Relaxed structures: Ni3In

The amount of V in Ni3In was varied, by putting it in place of one In atom in cells of 24 and 16 atoms. In each cell the atoms and the lattice relaxed.

V substituting for In in Ni3In (P63/mmc), 16.7% V, spin-polarized, relaxed in PBEsol:
{"group": "R32", "cell": {"a": 9.008, "c": 12.486}, "sites": [["In", "6c", 0, 0, 0.3348], ["In", "9e", 0, 0.3316, 0.5], ["Ni", "9d", 0, 0.5135, 0], ["Ni", "9e", 0, 0.8189, 0.5], ["Ni", "18f", 0.0023, 0.8328, 0.838], ["Ni", "18f", 0.0104, 0.5121, 0.6664], ["V", "3a", 0, 0, 0]]}

V substituting for In in Ni3In (P63/mmc), 16.7% V, spin-polarized, relaxed in r2SCAN (doubtful):
{"group": "R32", "cell": {"a": 9.039, "c": 12.542}, "sites": [["In", "6c", 0, 0, 0.3351], ["In", "9e", 0, 0.3315, 0.5], ["Ni", "9d", 0, 0.5142, 0], ["Ni", "9e", 0, 0.818, 0.5], ["Ni", "18f", 0.0026, 0.8329, 0.838], ["Ni", "18f", 0.0107, 0.5126, 0.6664], ["V", "3a", 0, 0, 0]]}

V substituting for In in Ni3In (P63/mmc), 25% V, spin-polarized, relaxed in PBEsol:
{"group": "P-6m2", "cell": {"a": 5.18, "c": 8.285}, "sites": [["In", "1b", 0, 0, 0.5], ["In", "2h", "1/3", "2/3", 0.2496], ["Ni", "3j", 0.509, 0.0181, 0], ["Ni", "3k", 0.509, 0.018, 0.5], ["Ni", "6n", 0.3395, 0.1697, 0.2398], ["V", "1a", 0, 0, 0]]}

V substituting for In in Ni3In (P63/mmc), 25% V, spin-polarized, relaxed in r2SCAN:
{"group": "P-6m2", "cell": {"a": 5.197, "c": 8.311}, "sites": [["In", "1b", 0, 0, 0.5], ["In", "2h", "1/3", "2/3", 0.2493], ["Ni", "3j", 0.5094, 0.0188, 0], ["Ni", "3k", 0.5091, 0.0183, 0.5], ["Ni", "6n", 0.3398, 0.1699, 0.2397], ["V", "1a", 0, 0, 0]]}
